Computed properties of Ta8PdPt (P-1)

This crystal was built from Ta4Pt (I4/m) by replacing 50% of the Pt by Pd in an ordered pattern.

Method
r2SCAN: meta-GGA DFT (our DFT code), gave the structure
HSE06: hybrid DFT (our DFT code), relaxed for itself
PET-MAD-S 1.6: machine-learned potential, relaxed for itself
SOGGA: plane-wave DFT (VASP), relaxed for itself

Computing times, on virtual CPUs of a shared AMD EPYC server
Method | k-points | One run
r2SCAN (our DFT code) | 6×6×5 | 2.2 min on 1 CPU
SOGGA (VASP) | 6×6×5 | not given
revTPSS (VASP) | 6×6×5 | not given
HSE06 (our DFT code) | 6×6×5 | 2.2 min on 8 CPUs
PET-MAD-S 1.6 | n/a | under 1 s on 1 CPU
One run is the wall time to compute the 10-atom cell from scratch, at fixed geometry with those k-points, plus any analysis of its bands, orbitals and charges, which differs between methods.

HSE06 tends to make a metal's bands too wide and its moments too large, so a GGA is often nearer to measurement. SOGGA is a GGA for solids, which keeps the gradient expansion to second order. The density of states is a broadened average over interpolated bands, and can be 20% or more from the value at the Fermi level itself.

Properties
Property | r2SCAN | HSE06 | PET-MAD-S 1.6 | SOGGA
Formation energy (eV/atom) | −0.200 | −0.250 | −0.178 | −0.186
Volume per atom (Å³) | 17.39 | 17.41 | 17.41 | 16.98
Bulk modulus (GPa) | 217 | n/a | 174 | n/a
Density of states within 0.4 eV of E_F (states/eV per atom) | 0.77 | 0.64 | n/a | 0.80
Shear modulus (GPa) | 72 | n/a | 67 | n/a
Debye temperature from elasticity (K) | 268 | n/a | 258 | n/a

It has no band gap in r2SCAN, and the states at the Fermi level are mainly Ta d. It has none in HSE06 either.

Stability
At 0 K, PBEsol in our DFT code finds no imaginary vibration at the zone centre.

Structure
The crystal is triclinic (P-1). Its primitive cell in fractional coordinates:
a, b, c = 5.333, 5.338, 6.808 Å; α, β, γ = 108.67°, 108.67°, 84.09°
Ta 0.7978 0.5968 0.0987
Ta 0.7983 0.5964 0.5988
Ta 0.2022 0.4032 0.9013
Ta 0.2017 0.4036 0.4012
Ta 0.4037 0.7987 0.3009
Ta 0.4027 0.7983 0.8002
Ta 0.5963 0.2013 0.6991
Ta 0.5973 0.2017 0.1998
Pd 0 0 0
Pt 0 0 0.5